Relaxed structures: Y5SiSe5

Films of Y5SiSe5 were cut with (010) or (100) faces. Each has the bulk's composition, and bare surfaces. Indices refer to the conventional cell of the ordered crystal (C2/m). The in-plane lattice was held at the bulk's, and all atoms relaxed.

The (010) surface of Y5SiSe5 (C2/m), 8.5 Å film, relaxed in r2SCAN:
33
Lattice="12.9602 0.0122 0 -2.5644 7.7459 0 0 0 18.6949" pbc="T T F"
Se -1.282 3.873 6.091
Si 0 0 6.416
Se 3.8 1.335 6.41
Se 7.857 2.678 6.405
Se 2.539 5.08 6.405
Se 6.596 6.423 6.41
Y 10.411 1.266 6.57
Y 1.221 2.541 6.579
Y 5.198 3.879 6.616
Y 9.175 5.218 6.579
Y -0.015 6.492 6.57
Y 0 0 9.347
Se 6.48 0.006 9.347
Y 3.992 1.332 9.347
Se 10.334 1.296 9.347
Se 1.299 2.605 9.347
Y 7.703 2.555 9.347
Si 5.198 3.879 9.347
Y 2.693 5.203 9.347
Se 9.097 5.153 9.347
Y 6.404 6.426 9.347
Se 0.062 6.462 9.347
Y 10.411 1.266 12.125
Y 1.221 2.541 12.116
Y 5.198 3.879 12.079
Y 9.175 5.218 12.116
Y -0.015 6.492 12.125
Si 0 0 12.279
Se 3.8 1.335 12.285
Se 7.857 2.678 12.29
Se 2.539 5.08 12.29
Se 6.596 6.423 12.285
Se -1.282 3.873 12.604

The (010) surface of Y5SiSe5 (C2/m), 8.5 Å film, relaxed in PBEsol:
33
Lattice="12.7637 -0.0001 0 -2.5328 7.6344 0 0 0 18.6949" pbc="T T F"
Se -1.266 3.817 6.126
Se 3.764 1.3 6.439
Se 7.713 2.603 6.432
Se 2.517 5.031 6.432
Se 6.467 6.334 6.439
Si 0 0 6.458
Y 10.243 1.25 6.603
Y 1.218 2.516 6.611
Y 5.115 3.817 6.637
Y 9.013 5.118 6.611
Y -0.012 6.384 6.603
Y 0 0 9.347
Se 6.382 0 9.347
Y 3.911 1.296 9.347
Se 10.195 1.297 9.347
Y 7.595 2.511 9.347
Se 1.256 2.576 9.347
Si 5.115 3.817 9.347
Y 2.636 5.123 9.347
Se 8.975 5.058 9.347
Se 0.035 6.337 9.347
Y 6.32 6.339 9.347
Y 10.243 1.25 12.092
Y 1.218 2.516 12.084
Y 5.115 3.817 12.058
Y 9.013 5.118 12.084
Y -0.012 6.384 12.092
Si 0 0 12.237
Se 3.764 1.3 12.256
Se 7.713 2.603 12.262
Se 2.517 5.031 12.262
Se 6.467 6.334 12.256
Se -1.266 3.817 12.569
